Trigonal GeBi3SbTe7 from first principles

The starting structure is that of GeBi4Te7 (P-3m1), with 1/4 of the Bi replaced by Sb in one ordered arrangement.

Method
Structure relaxed by rev-vdW-DF2 in the program Quantum ESPRESSO. Also run on that structure: G0W0@PBE (VASP) and GLLB-SC (GPAW).

Computing times, on virtual CPUs of a shared server
Method | k-points | One run
rev-vdW-DF2 (Quantum ESPRESSO) | 7×7×1 | 3.2 min on 6 CPUs
GLLB-SC (GPAW) | 7×7×1 | not given
HSE06 (VASP) | 4×4×1 | not given
G0W0@PBE (VASP) | 3×3×1 | not given
One run is the wall time to compute the 12-atom cell from scratch, at fixed geometry with those k-points, plus any analysis of its bands, orbitals and charges, which differs between methods.

The G0W0@PBE k-mesh misses a band edge, which was reached by a step of 0.24 eV along the rev-vdW-DF2 bands. Spin-orbit coupling is left out of the properties listed below, though the crystal holds Bi and Te.

Properties
Property | Method and value
Band gap (eV) | rev-vdW-DF2 gives 0.36, G0W0@PBE gives 0.52, GLLB-SC gives 0.71
Formation energy (eV/atom) | rev-vdW-DF2 gives −0.183
Volume per atom (Å³) | rev-vdW-DF2 gives 32.93
Harmonic-mean electron mass (m_e) | rev-vdW-DF2 gives 0.115, GLLB-SC gives 0.138
Harmonic-mean hole mass (m_e) | rev-vdW-DF2 gives 0.08, GLLB-SC gives 0.10

In rev-vdW-DF2 the gap is direct; the valence edge is mainly Te p; the conduction edge is mainly Bi p, Ge p and Te s.

Structure
The crystal is trigonal (P3m1). Its primitive cell in POSCAR format:
GeBi3SbTe7
1.0
4.364 0 0
-2.182 3.7793 0
0 0 23.9604
Ge Sb Te Bi
1 1 7 3
Direct
0 0 0.9969
0.3333 0.6667 0.8455
0.6667 0.3333 0.9282
0 0 0.5017
0 0 0.7754
0 0 0.2265
0.3333 0.6667 0.0662
0.3333 0.6667 0.3422
0.6667 0.3333 0.6611
0.6667 0.3333 0.4155
0.3333 0.6667 0.5876
0.6667 0.3333 0.1532

Ge has 6 Te at 3.01 to 3.02 Å; Bi has 6 Te at 3.07 to 3.27 Å; Sb has 6 Te at 3.03 to 3.21 Å.